Crystal record: BaCaPt3O8 (R3m)

This crystal was built from Ca2Pt3O8 (R-3m) by replacing 50% of the Ca by Ba in an ordered pattern.

Structure relaxed by LDA in the program VASP. Also run on that structure: the hybrid HSE06 (VASP) and r2SCAN (Quantum ESPRESSO). Relaxed separately: the machine-learned potential SevenNet-0.

Computing times, on virtual CPUs of a shared server
Method | k-points | One run
LDA (VASP) | 5×5×5 | not given
r2SCAN (Quantum ESPRESSO) | 5×5×5 | 8.3 min on 8 CPUs
HSE06 (VASP) | 3×3×3 | not given
SevenNet-0 | n/a | under 1 s on 1 CPU
One run is the wall time to compute the 13-atom cell from scratch, at fixed geometry with those k-points, plus any analysis of its bands, orbitals and charges, which differs between methods.

Spin-orbit coupling is left out of the properties listed below, though the crystal holds Pt. In LDA, the conduction edge lies off the points of symmetry and was only roughly located, which at times puts the electron mass 10% or more off.

Property | Method and value
Band gap (eV) | LDA gives 0.42, HSE06 gives 2.30, r2SCAN gives 0.87
Formation energy (eV/atom) | LDA gives −1.644, SevenNet-0 gives −1.293
Volume per atom (Å³) | LDA gives 13.94, SevenNet-0 gives 14.77
Bulk modulus (GPa) | LDA gives 129, SevenNet-0 gives 120
Harmonic-mean electron mass (m_e) | LDA gives 1.927
Harmonic-mean hole mass (m_e) | LDA gives 2.65

In LDA the gap is indirect; the valence edge is mainly Pt d and O p; the conduction edge is mainly Pt d and O p.

At 0 K, LDA finds no imaginary vibration at the zone centre. Its LDA energy of mixing from Ca2Pt3O8 and Ba2Pt3O8 in the R-3m structure is +28 meV/atom.

The crystal is trigonal (R3m). Its primitive cell in extended XYZ format, in Å:
13
Lattice="3.1619 1.8255 5.2341 -3.1619 1.8255 5.2341 0 -3.651 5.2341" pbc="T T T"
O 0 0 9.579
O 0 0 6.171
O 0 -1.513 4.181
O -1.311 0.757 4.181
O 1.311 0.757 4.181
O 1.478 -0.853 11.481
O 0 1.707 11.481
O -1.478 -0.853 11.481
Ba 0 0 13.485
Ca 0 0 2.241
Pt 1.571 -0.907 5.25
Pt -1.571 -0.907 5.25
Pt 0 1.814 5.25

Ba has 6 O at 2.43 to 2.63 Å; Ca has 6 O at 2.30 to 2.46 Å; Pt has 6 O at 1.99 to 2.05 Å.